Relaxed structures: Ti3Sn

In Ti3Sn, every Ti atom was replaced by Al or Cu. Each began in the structure of Ti3Sn, and the atoms and the lattice relaxed within its symmetry.

Al3Sn (P63/mmc), relaxed in LDA (SIESTA):
{"group": "P6_3/mmc", "cell": {"a": 5.922, "c": 4.931}, "sites": [["Al", "6h", 0.1613, 0.3226, 0.75], ["Sn", "2c", "1/3", "2/3", 0.25]]}

Al3Sn (P63/mmc), held on the lattice of Ti3Sn, relaxed in PBEsol (VASP):
{"group": "P6_3/mmc", "cell": {"a": 5.837, "c": 4.701}, "sites": [["Al", "6h", 0.1603, 0.3205, 0.75], ["Sn", "2c", "1/3", "2/3", 0.25]]}

Al3Sn (P63/mmc), held on the lattice of Ti3Sn, relaxed in LDA (SIESTA):
{"group": "P6_3/mmc", "cell": {"a": 5.79, "c": 4.664}, "sites": [["Al", "6h", 0.1603, 0.3206, 0.75], ["Sn", "2c", "1/3", "2/3", 0.25]]}
